Relaxed structures: GeSi4C4Sn

In GeSi4C4Sn, every Ge atom was replaced by Ti or Pb. Each began in the structure of GeSi4C4Sn, and the atoms and the lattice relaxed within its symmetry.

GeSi4C4Sn (Cm), relaxed in r2SCAN (VASP):
{"group": "Cm", "cell": {"a": 11.02, "b": 3.302, "c": 8.128, "beta": 118.27}, "sites": [["C", "2a", 0.0069, 0, 0.0022], ["C", "2a", 0.0701, 0.5, 0.3442], ["C", "2a", 0.304, 0.5, 0.2251], ["C", "2a", 0.4108, 0, 0.5977], ["Ge", "2a", 0.2043, 0, 0.8233], ["Si", "2a", 0.1006, 0.5, 0.1351], ["Si", "2a", 0.3363, 0.5, 0.0121], ["Si", "2a", 0.3995, 0, 0.3537], ["Si", "2a", 0.478, 0.5, 0.7464], ["Sn", "2a", 0.1895, 0, 0.5102]]}

GeSi4C4Sn (Cm), relaxed in PBEsol (GPAW):
{"group": "Cm", "cell": {"a": 11.027, "b": 3.271, "c": 8.144, "beta": 118.06}, "sites": [["C", "2a", 0.008, 0, 0.0018], ["C", "2a", 0.0695, 0.5, 0.3426], ["C", "2a", 0.3039, 0.5, 0.2266], ["C", "2a", 0.4101, 0, 0.5975], ["Ge", "2a", 0.2028, 0, 0.8214], ["Si", "2a", 0.1016, 0.5, 0.1342], ["Si", "2a", 0.3402, 0.5, 0.0179], ["Si", "2a", 0.3997, 0, 0.3544], ["Si", "2a", 0.4749, 0.5, 0.7451], ["Sn", "2a", 0.1893, 0, 0.5084]]}

TiSi4C4Sn (Cm), relaxed in PBEsol (GPAW):
{"group": "Cm", "cell": {"a": 10.437, "b": 3.127, "c": 8.495, "beta": 105.63}, "sites": [["C", "2a", 0.1265, 0.5, 0.4545], ["C", "2a", 0.1798, 0, 0.7869], ["C", "2a", 0.4218, 0, 0.6409], ["C", "2a", 0.4409, 0.5, 0.9484], ["Si", "2a", 0.0559, 0, 0.3375], ["Si", "2a", 0.1044, 0.5, 0.671], ["Si", "2a", 0.1264, 0, 0.992], ["Si", "2a", 0.3677, 0, 0.8309], ["Sn", "2a", 0.3401, 0.5, 0.472], ["Ti", "2a", 0.3365, 0.5, 0.1158]]}

PbSi4C4Sn (Cm), held on the lattice of GeSi4C4Sn, relaxed in r2SCAN (VASP):
{"group": "Cm", "cell": {"a": 11.02, "b": 3.302, "c": 8.128, "beta": 118.27}, "sites": [["C", "2a", 0.0143, 0, 0.0036], ["C", "2a", 0.0633, 0.5, 0.3288], ["C", "2a", 0.308, 0.5, 0.2378], ["C", "2a", 0.4073, 0, 0.5958], ["Pb", "2a", 0.1999, 0, 0.82], ["Si", "2a", 0.1054, 0.5, 0.1308], ["Si", "2a", 0.3607, 0.5, 0.0482], ["Si", "2a", 0.4013, 0, 0.3593], ["Si", "2a", 0.4554, 0.5, 0.7382], ["Sn", "2a", 0.1844, 0, 0.4877]]}

PbSi4C4Sn (Cm), held on the lattice of GeSi4C4Sn, relaxed in PBEsol (GPAW):
{"group": "Cm", "cell": {"a": 11.027, "b": 3.272, "c": 8.144, "beta": 118.06}, "sites": [["C", "2a", 0.0925, 0.5, 0.4034], ["C", "2a", 0.193, 0, 0.761], ["C", "2a", 0.4393, 0, 0.6754], ["C", "2a", 0.484, 0.5, 0.9984], ["Pb", "2a", 0.3008, 0.5, 0.1801], ["Si", "2a", 0.0488, 0, 0.263], ["Si", "2a", 0.099, 0.5, 0.6394], ["Si", "2a", 0.1333, 0, 0.944], ["Si", "2a", 0.393, 0, 0.8709], ["Sn", "2a", 0.3163, 0.5, 0.5144]]}
